Ba2CaMgCd2Sb2As2 (Cm)

Ba2CaMgCd2Sb2As2 was built from BaCaCdPAs (Cmc21) by replacing 50% of the Ca by Mg in an ordered pattern, then replacing P by Sb.

VASP relaxed the cell in HSE06, with PBE PAW potentials (Mg, Ca_sv, As, Cd, Sb_GW, Ba_sv_GW), a 520 eV cutoff, Gaussian smearing of 0.1 eV, 25% exact exchange screened at 0.2 1/Å, and energies, forces and stresses corrected to twice the k-points along each axis by r2SCAN's change. A copy was also relaxed with r2SCAN (VASP) and the machine-learned potential PET-MAD-S 1.6.

Computing times, on virtual CPUs of a shared Intel Xeon server
Method | k-points | One run
HSE06 (VASP) | 3×2×3 | 4.6 min on 16 CPUs
r2SCAN (VASP) | 7×5×7 | 3.7 min on 12 CPUs
MN12-SX (VASP) | 4×3×4 | 79 min on 16 CPUs
PET-MAD-S 1.6 | n/a | under 1 s on 1 CPU
One run is the wall time to compute the 10-atom cell from scratch, at fixed geometry with those k-points, plus any analysis of its bands, orbitals and charges, which differs between methods. Semilocal runs correct the energies, forces and stresses of HSE06 (VASP) for a coarse k-mesh, and a single run's time leaves them out.

Spin-orbit coupling is left out of the properties listed below, though the crystal holds Sb. The HSE06 k-mesh is coarse, which can put its gap about 0.1 eV off.

The crystal is monoclinic (Cm). Its primitive cell in extended XYZ format, in Å:
10
Lattice="4.5085 0 0 0 0.0334 7.1309 2.2542 -9.2701 -0.0382" pbc="T T T"
Sb 2.254 -6.226 0.173
Sb 4.508 -3.147 3.769
Mg 2.254 -8.796 5.937
Ca 4.508 -0.36 2.331
As 2.254 -0.936 0.197
As 4.508 -8.273 3.896
Cd 2.254 -1.68 4.669
Cd 4.508 -7.544 1.174
Ba 2.254 -5.789 3.771
Ba 4.508 -3.476 0.147

At 0 K, PET-MAD-S 1.6 finds no imaginary vibration in a supercell of 80 atoms.

Band gap (eV): HSE06 gives 0.83, r2SCAN gives 0.63
Formation energy (eV/atom): HSE06 gives −0.914, r2SCAN gives −0.959, PET-MAD-S 1.6 gives −0.973
Volume per atom (Å³): HSE06 gives 29.80, r2SCAN gives 29.91, PET-MAD-S 1.6 gives 29.67
Bulk modulus (GPa): PET-MAD-S 1.6 gives 41

In HSE06 the gap is indirect; the valence edge is mainly Sb p. PBEsol in the program VASP disagrees on the band gap, giving 0.27 eV. mTASK in the program VASP has no result, as it failed a test of convergence.